Crystal record: CoNiPtCu3 (P3m1)

CoNiPtCu3 was derived from CoNi2Cu3 (P3m1; itself made from Cu by substitution) by making a 1 + 1 superlattice of Ni and Pt (0001) planes.

How was it computed?
Structure relaxed by PBEsol in the program VASP. Also run on that structure: r2SCAN (VASP). Relaxed separately: the machine-learned potential MACE-MPA-0.

Computing times, on virtual CPUs of a shared Intel Xeon server
Method | k-points | One run
PBEsol (VASP) | 18×18×3 | 1.7 min on 8 CPUs
r2SCAN (VASP) | 18×18×3 | 11 min on 4 CPUs
MACE-MPA-0 | n/a | under 1 s on 1 CPU
One run is the wall time to compute the 6-atom cell from scratch, at fixed geometry with those k-points, plus any analysis of its bands, orbitals and charges, which differs between methods.

The density of states is a broadened average over interpolated bands, and can be 20% or more from the value at the Fermi level itself. The spins were started parallel, and another order may lie lower.

Where are the atoms?
data_CoNiPtCu3
_symmetry_space_group_name_H-M 'P3m1'
_symmetry_Int_Tables_number 156
_cell_length_a 2.581
_cell_length_b 2.581
_cell_length_c 12.371
_cell_angle_alpha 90
_cell_angle_beta 90
_cell_angle_gamma 120
loop_
_atom_site_label
_atom_site_fract_x
_atom_site_fract_y
_atom_site_fract_z
Co1 0 0 0.9902
Pt1 0.6667 0.3333 0.3327
Ni1 0.6667 0.3333 0.8371
Cu1 0.3333 0.6667 0.153
Cu2 0 0 0.5121
Cu3 0.3333 0.6667 0.6749

What is known of its stability?
At 0 K, MACE-MPA-0 finds no imaginary vibration at the zone centre. In PBEsol it is unstable against its elements.

What does the calculation predict?
Property | PBEsol | MACE-MPA-0 | r2SCAN
Formation energy (eV/atom) | 0.029 | 0.011 | n/a
Spin moment per atom (μB) | 0.36 | n/a | 0.42
Volume per atom (Å³) | 11.90 | 12.49 | n/a
Bulk modulus (GPa) | n/a | 166 | n/a
Density of states within 0.4 eV of E_F (states/eV per atom) | 0.75 | n/a | 0.62

It has no band gap in PBEsol, and the states at the Fermi level are mainly Co d and Ni d.